Relaxed structures: MnN

A uniaxial stress strained MnN along [110]. Positive strain is tensile. The atoms and the rest of the lattice relaxed, so that the only stress is the imposed one.

MnN (I4/mmm), -3% uniaxial strain along [110], spin-polarized, relaxed in r2SCAN:
{"group": "Fmmm", "cell": {"a": 4.083, "b": 4.159, "c": 4.269}, "sites": [["Mn", "4a", 0, 0, 0], ["N", "4b", 0, 0, 0.5]]}

MnN (I4/mmm), -3% uniaxial strain along [110], spin-polarized, relaxed in r2SCAN+rVV10:
{"group": "Fmmm", "cell": {"a": 4.069, "b": 4.15, "c": 4.25}, "sites": [["Mn", "4a", 0, 0, 0], ["N", "4b", 0, 0, 0.5]]}

MnN (I4/mmm), -3% uniaxial strain along [110], spin-polarized, relaxed in HSE06:
{"group": "Fmmm", "cell": {"a": 4.118, "b": 4.194, "c": 4.331}, "sites": [["Mn", "4a", 0, 0, 0], ["N", "4b", 0, 0, 0.5]]}

MnN (I4/mmm), -1.5% uniaxial strain along [110], spin-polarized, relaxed in r2SCAN:
{"group": "Fmmm", "cell": {"a": 4.146, "b": 4.153, "c": 4.238}, "sites": [["Mn", "4a", 0, 0, 0], ["N", "4b", 0, 0, 0.5]]}

MnN (I4/mmm), -1.5% uniaxial strain along [110], spin-polarized, relaxed in r2SCAN+rVV10:
{"group": "Fmmm", "cell": {"a": 4.132, "b": 4.142, "c": 4.223}, "sites": [["Mn", "4a", 0, 0, 0], ["N", "4b", 0, 0, 0.5]]}

MnN (I4/mmm), -1.5% uniaxial strain along [110], spin-polarized, relaxed in HSE06:
{"group": "Fmmm", "cell": {"a": 4.181, "b": 4.188, "c": 4.277}, "sites": [["Mn", "4a", 0, 0, 0], ["N", "4b", 0, 0, 0.5]]}

MnN (I4/mmm), +1.5% uniaxial strain along [110], spin-polarized, relaxed in r2SCAN:
{"group": "Fmmm", "cell": {"a": 4.135, "b": 4.184, "c": 4.272}, "sites": [["Mn", "4a", 0, 0, 0], ["N", "4b", 0, 0, 0.5]]}

MnN (I4/mmm), +1.5% uniaxial strain along [110], spin-polarized, relaxed in PBEsol:
{"group": "Fmmm", "cell": {"a": 4.034, "b": 4.085, "c": 4.163}, "sites": [["Mn", "4a", 0, 0, 0], ["N", "4b", 0, 0, 0.5]]}

MnN (I4/mmm), +1.5% uniaxial strain along [110], spin-polarized, relaxed in r2SCAN+rVV10:
{"group": "Fmmm", "cell": {"a": 4.125, "b": 4.171, "c": 4.258}, "sites": [["Mn", "4a", 0, 0, 0], ["N", "4b", 0, 0, 0.5]]}

MnN (I4/mmm), +1.5% uniaxial strain along [110], spin-polarized, relaxed in HSE06:
{"group": "Fmmm", "cell": {"a": 4.172, "b": 4.216, "c": 4.309}, "sites": [["Mn", "4a", 0, 0, 0], ["N", "4b", 0, 0, 0.5]]}

MnN (I4/mmm), +3% uniaxial strain along [110], spin-polarized, relaxed in r2SCAN:
{"group": "Fmmm", "cell": {"a": 4.125, "b": 4.162, "c": 4.336}, "sites": [["Mn", "4a", 0, 0, 0], ["N", "4b", 0, 0, 0.5]]}

MnN (I4/mmm), +3% uniaxial strain along [110], spin-polarized, relaxed in PBEsol:
{"group": "Fmmm", "cell": {"a": 4.02, "b": 4.07, "c": 4.224}, "sites": [["Mn", "4a", 0, 0, 0], ["N", "4b", 0, 0, 0.5]]}

MnN (I4/mmm), +3% uniaxial strain along [110], spin-polarized, relaxed in r2SCAN+rVV10:
{"group": "Fmmm", "cell": {"a": 4.115, "b": 4.151, "c": 4.321}, "sites": [["Mn", "4a", 0, 0, 0], ["N", "4b", 0, 0, 0.5]]}

MnN (I4/mmm), +3% uniaxial strain along [110], spin-polarized, relaxed in HSE06:
{"group": "Fmmm", "cell": {"a": 4.161, "b": 4.174, "c": 4.372}, "sites": [["Mn", "4a", 0, 0, 0], ["N", "4b", 0, 0, 0.5]]}

MnN (I4/mmm), +3% uniaxial strain along [110], other dimensions held, spin-polarized, relaxed in r2SCAN:
{"group": "Fmmm", "cell": {"a": 4.145, "b": 4.209, "c": 4.336}, "sites": [["Mn", "4a", 0, 0, 0], ["N", "4b", 0, 0, 0.5]]}

MnN (I4/mmm), +3% uniaxial strain along [110], other dimensions held, spin-polarized, relaxed in PBEsol:
{"group": "Fmmm", "cell": {"a": 4.046, "b": 4.101, "c": 4.224}, "sites": [["Mn", "4a", 0, 0, 0], ["N", "4b", 0, 0, 0.5]]}

MnN (I4/mmm), +3% uniaxial strain along [110], other dimensions held, spin-polarized, relaxed in r2SCAN+rVV10:
{"group": "Fmmm", "cell": {"a": 4.134, "b": 4.195, "c": 4.321}, "sites": [["Mn", "4a", 0, 0, 0], ["N", "4b", 0, 0, 0.5]]}

MnN (I4/mmm), +3% uniaxial strain along [110], other dimensions held, spin-polarized, relaxed in HSE06:
{"group": "Fmmm", "cell": {"a": 4.18, "b": 4.245, "c": 4.372}, "sites": [["Mn", "4a", 0, 0, 0], ["N", "4b", 0, 0, 0.5]]}
